Relaxed structures: GaVC2

Films of GaVC2 with (11-20) faces were cut to different thicknesses. Each has the bulk's composition, and bare surfaces. Indices refer to the conventional cell of the ordered crystal (R3m). The in-plane lattice was held at the bulk's, and all atoms relaxed.

The (11-20) surface of GaVC2 (R3m), 4.9 Å film, relaxed in PBEsol (GPAW):
12
Lattice="5.5073 0.0001 0 -1.9603 5.3427 0 0 0 16.2857" pbc="T T F"
C 2.896 2.066 6.473
V -0.944 2.668 6.534
C -1.138 4.526 6.572
Ga 2.589 0.12 6.715
C -0.102 1.921 8.143
Ga 1.855 2.704 8.143
C 1.813 4.692 8.143
V 3.536 5.315 8.143
Ga 2.589 0.12 9.571
C -1.138 4.526 9.714
C 2.896 2.066 9.813
V -0.944 2.668 9.752

The (11-20) surface of GaVC2 (R3m), 6.6 Å film, relaxed in PBEsol (GPAW):
16
Lattice="5.5073 0.0001 0 -1.9603 5.3427 0 0 0 17.9286" pbc="T T F"
C 2.917 2.056 6.41
V -0.928 2.685 6.471
C -1.141 4.538 6.681
Ga 2.589 0.145 6.83
Ga 1.829 2.691 8.029
C -0.15 1.928 8.065
C 1.81 4.683 8.198
V 3.529 5.315 8.208
C 2.79 2.012 9.73
V 4.509 2.644 9.721
Ga 2.809 0.019 9.899
C -1.13 4.6 9.864
Ga 1.609 2.816 11.099
C -0.161 1.867 11.248
V 0.052 0.014 11.458
C 1.937 4.728 11.519

The (11-20) surface of GaVC2 (R3m), 8.2 Å film, relaxed in PBEsol (GPAW):
20
Lattice="5.5073 0.0001 0 -1.9603 5.3427 0 0 0 19.5715" pbc="T T F"
C 2.913 2.079 6.454
V -0.933 2.689 6.52
C -1.135 4.548 6.622
Ga 2.591 0.149 6.773
C -0.15 1.942 8.147
Ga 1.829 2.687 8.106
C 1.821 4.681 8.12
V 3.528 5.325 8.154
C 2.782 2.017 9.786
V 4.499 2.638 9.786
C -1.135 4.598 9.786
Ga 0.837 5.324 9.786
C -0.15 1.942 11.424
V 3.528 5.325 11.418
Ga 1.829 2.687 11.465
C 1.821 4.681 11.451
Ga 2.591 0.149 12.798
C -1.135 4.548 12.95
C 2.913 2.079 13.117
V -0.933 2.689 13.051

The (11-20) surface of GaVC2 (R3m), 9.9 Å film, relaxed in PBEsol (GPAW):
24
Lattice="5.5073 0.0001 0 -1.9603 5.3427 0 0 0 21.2144" pbc="T T F"
C 2.916 2.08 6.424
V -0.927 2.692 6.501
C -1.131 4.544 6.666
Ga 2.593 0.16 6.8
C -0.141 1.936 8.113
Ga 1.831 2.698 8.068
C 1.816 4.692 8.155
V 3.526 5.326 8.189
C 2.791 2.013 9.731
V 4.498 2.65 9.745
Ga 0.832 5.33 9.84
C -1.148 4.615 9.858
C -0.168 1.944 11.356
Ga 1.812 2.658 11.375
C 1.811 4.684 11.484
V 3.518 5.321 11.469
V 4.506 2.655 13.025
Ga 2.811 0.027 13.146
C 2.796 2.02 13.059
C -1.121 4.607 13.101
Ga 1.612 2.831 14.414
C -0.151 1.873 14.548
V 0.053 0.02 14.713
C 1.936 4.751 14.79
